Relaxed structures: TiO2

In TiO2, every Ti atom was replaced by Zr, Nb or Hf. Each began in the structure of TiO2, and the atoms and the lattice relaxed within its symmetry.

NbO2 (I41/amd), held on the lattice of TiO2, relaxed in PBEsol (ABINIT):
{"group": "I4_1/amd", "origin": 2, "cell": {"a": 3.766, "c": 9.554}, "sites": [["Nb", "4b", 0, 0.25, 0.375], ["O", "8e", 0, 0.25, 0.1407]]}
